Computed properties of YHg2Ga2 (I4/mmm)

This crystal was built from YZn2Ga2 (I4/mmm) by replacing Zn by Hg.

How was it computed?
The geometry is from r2SCAN (VASP, 520 eV cutoff) under symmetry constraints. Values from PBEsol (GPAW) and the machine-learned potential PET-OMat-S follow a separate relaxation.

Computing times, on virtual CPUs of a shared AMD EPYC server
Method | k-points | One run
r2SCAN (VASP) | 9×9×9 | not given
r2SCAN (GPAW) | 9×9×9 | 7.8 min on 4 CPUs
PBEsol (GPAW) | 9×9×9 | 2.5 min on 2 CPUs
MS-PBEl (VASP) | 9×9×9 | not given
PET-OMat-S | n/a | under 1 s on 1 CPU
One run is the wall time to compute the 5-atom cell from scratch, at fixed geometry with those k-points, plus any analysis of its bands, orbitals and charges, which differs between methods.

A machine-learned potential finds that this structure, once disturbed, distorts and gains at least 72 meV per atom. The density of states is a broadened average over interpolated bands, and can be 20% or more from the value at the Fermi level itself.

Where are the atoms?
The crystal is tetragonal (I4/mmm). Its primitive cell in extended XYZ format, in Å:
5
Lattice="-4.2554 0 0 0 4.2554 0 2.1277 -2.1277 -6.0066" pbc="T T T"
Hg -2.128 2.128 -1.359
Hg 0 0 -4.648
Ga -2.128 0 -3.003
Ga 0 2.128 -3.003
Y 0 0 0

What is known of its stability?
At 0 K, PET-OMat-S finds it unstable, with imaginary vibration at the zone centre (down to 31i cm⁻¹).

What does the calculation predict?
Property | r2SCAN | PBEsol | PET-OMat-S
Formation energy (eV/atom) | −0.257 | −0.318 | −0.194
Volume per atom (Å³) | 21.75 | 21.38 | 22.54
Density of states at E_F (states/eV per atom) | 0.19 | 0.23 | n/a

It has no band gap in r2SCAN.